Relaxed structures: CaNi2Cu4

Films of CaNi2Cu4 with (101) faces were cut to different thicknesses. Each has the bulk's composition, and bare surfaces. Indices refer to the conventional cell of the ordered crystal (I4/mmm). The in-plane lattice was held at the bulk's, and all atoms relaxed.

CaNi2Cu4 (I4/mmm), relaxed in PBEsol:
{"group": "I4/mmm", "cell": {"a": 6.192, "c": 4.775}, "sites": [["Ca", "2a", 0, 0, 0], ["Cu", "8h", 0.1958, 0.1958, 0.5], ["Ni", "4d", 0, 0.5, 0.25]]}

CaNi2Cu4 (I4/mmm), relaxed in r2SCAN+rVV10:
{"group": "I4/mmm", "cell": {"a": 6.196, "c": 4.779}, "sites": [["Ca", "2a", 0, 0, 0], ["Cu", "8h", 0.1957, 0.1957, 0.5], ["Ni", "4d", 0, 0.5, 0.25]]}

The (101) surface of CaNi2Cu4 (I4/mmm), 3.8 Å film, relaxed in r2SCAN:
7
Lattice="5.0124 0.0001 0 -1.1489 4.879 0 0 0 15.3004" pbc="T T F"
Cu 0.299 1.284 6.53
Cu 2.682 4.294 6.53
Ni 0.229 3.788 6.796
Ca 2.715 1.82 7.65
Ni -0.961 4.73 8.505
Cu 0.118 2.356 8.77
Cu 1.598 4.224 8.77

The (101) surface of CaNi2Cu4 (I4/mmm), 3.8 Å film, relaxed in PBEsol:
7
Lattice="4.9868 0 0 -1.1431 4.854 0 0 0 15.3004" pbc="T T F"
Cu 0.301 1.278 6.534
Cu 2.668 4.268 6.534
Ni 0.227 3.769 6.792
Ca 2.701 1.81 7.65
Ni -0.956 4.706 8.508
Cu 0.113 2.342 8.766
Cu 1.59 4.207 8.766

The (101) surface of CaNi2Cu4 (I4/mmm), 3.8 Å film, relaxed in r2SCAN+rVV10:
7
Lattice="4.9905 -0.0001 0 -1.1441 4.8576 0 0 0 15.3004" pbc="T T F"
Cu 0.299 1.28 6.529
Cu 2.669 4.273 6.529
Ni 0.226 3.772 6.796
Ca 2.703 1.812 7.65
Ni -0.956 4.709 8.505
Cu 0.116 2.343 8.772
Cu 1.592 4.208 8.772

The (101) surface of CaNi2Cu4 (I4/mmm), 7.6 Å film, relaxed in r2SCAN:
14
Lattice="5.0124 0.0001 0 -1.1489 4.879 0 0 0 19.0816" pbc="T T F"
Cu 0.279 1.281 6.557
Cu 2.681 4.314 6.557
Ni 0.231 3.786 6.803
Ca 2.698 1.833 7.547
Ni -0.93 4.706 8.599
Cu 0.045 2.368 8.817
Cu 1.569 4.293 8.817
Cu 1.562 1.167 10.264
Cu 3.086 3.091 10.264
Ni 4.061 0.753 10.483
Ca 0.433 3.626 11.535
Ni 2.9 1.673 12.279
Cu 0.45 1.145 12.525
Cu 2.852 4.179 12.525

The (101) surface of CaNi2Cu4 (I4/mmm), 7.6 Å film, relaxed in PBEsol:
14
Lattice="4.9868 0 0 -1.1431 4.854 0 0 0 19.0816" pbc="T T F"
Cu 0.284 1.276 6.566
Cu 2.667 4.285 6.566
Ni 0.23 3.767 6.807
Ca 2.687 1.821 7.562
Ni -0.929 4.684 8.6
Cu 0.044 2.356 8.819
Cu 1.56 4.271 8.819
Cu 1.555 1.16 10.262
Cu 3.071 3.075 10.262
Ni 4.044 0.747 10.481
Ca 0.428 3.61 11.519
Ni 2.885 1.665 12.275
Cu 0.448 1.146 12.515
Cu 2.831 4.155 12.515

The (101) surface of CaNi2Cu4 (I4/mmm), 7.6 Å film, relaxed in r2SCAN+rVV10:
14
Lattice="4.9905 -0.0001 0 -1.1441 4.8576 0 0 0 19.0816" pbc="T T F"
Cu 0.28 1.277 6.559
Cu 2.668 4.292 6.559
Ni 0.228 3.771 6.806
Ca 2.687 1.824 7.554
Ni -0.928 4.686 8.6
Cu 0.044 2.358 8.82
Cu 1.562 4.274 8.82
Cu 1.556 1.161 10.262
Cu 3.073 3.077 10.262
Ni 4.045 0.749 10.482
Ca 0.43 3.611 11.528
Ni 2.889 1.664 12.276
Cu 0.45 1.143 12.522
Cu 2.837 4.158 12.522

The (101) surface of CaNi2Cu4 (I4/mmm), 11.3 Å film, relaxed in r2SCAN:
21
Lattice="5.0124 0.0001 0 -1.1489 4.879 0 0 0 22.8628" pbc="T T F"
Cu 0.286 1.271 6.547
Cu 2.692 4.309 6.547
Ni 0.239 3.78 6.792
Ca 2.702 1.83 7.534
Ni -0.911 4.691 8.602
Cu 0.05 2.35 8.799
Cu 1.588 4.292 8.799
Cu 1.578 1.176 10.265
Cu 3.081 3.073 10.265
Ni 4.077 0.741 10.491
Ca 0.417 3.639 11.431
Ni 2.917 1.659 12.371
Cu 0.404 1.224 12.598
Cu 2.764 4.206 12.598
Cu 1.932 0.05 14.064
Cu 4.258 2.987 14.064
Ni 1.744 2.588 14.261
Ca 4.292 0.57 15.329
Ni 0.594 3.499 16.071
Cu 1.696 1.129 16.316
Cu 3.153 2.97 16.316

The (101) surface of CaNi2Cu4 (I4/mmm), 11.3 Å film, relaxed in PBEsol:
21
Lattice="4.9868 0 0 -1.1431 4.854 0 0 0 22.8628" pbc="T T F"
Cu 0.29 1.267 6.567
Cu 2.677 4.281 6.567
Ni 0.237 3.761 6.805
Ca 2.69 1.819 7.56
Ni -0.911 4.67 8.613
Cu 0.048 2.341 8.811
Cu 1.577 4.271 8.811
Cu 1.569 1.168 10.272
Cu 3.066 3.059 10.272
Ni 4.056 0.737 10.495
Ca 0.414 3.621 11.431
Ni 2.902 1.651 12.368
Cu 0.403 1.219 12.59
Cu 2.749 4.182 12.59
Cu 1.924 0.047 14.052
Cu 4.239 2.971 14.052
Ni 1.74 2.571 14.25
Ca 4.269 0.569 15.303
Ni 0.591 3.481 16.058
Cu 1.682 1.12 16.296
Cu 3.139 2.96 16.296

The (101) surface of CaNi2Cu4 (I4/mmm), 11.3 Å film, relaxed in r2SCAN+rVV10:
21
Lattice="4.9905 -0.0001 0 -1.1441 4.8576 0 0 0 22.8628" pbc="T T F"
Cu 0.287 1.268 6.557
Cu 2.678 4.288 6.557
Ni 0.235 3.765 6.802
Ca 2.691 1.821 7.549
Ni -0.909 4.672 8.61
Cu 0.05 2.34 8.808
Cu 1.58 4.273 8.808
Cu 1.571 1.17 10.27
Cu 3.068 3.06 10.27
Ni 4.06 0.737 10.494
Ca 0.415 3.623 11.431
Ni 2.904 1.652 12.368
Cu 0.402 1.22 12.593
Cu 2.751 4.186 12.593
Cu 1.924 0.049 14.054
Cu 4.24 2.974 14.054
Ni 1.738 2.575 14.253
Ca 4.273 0.568 15.313
Ni 0.594 3.482 16.061
Cu 1.686 1.121 16.306
Cu 3.142 2.959 16.306
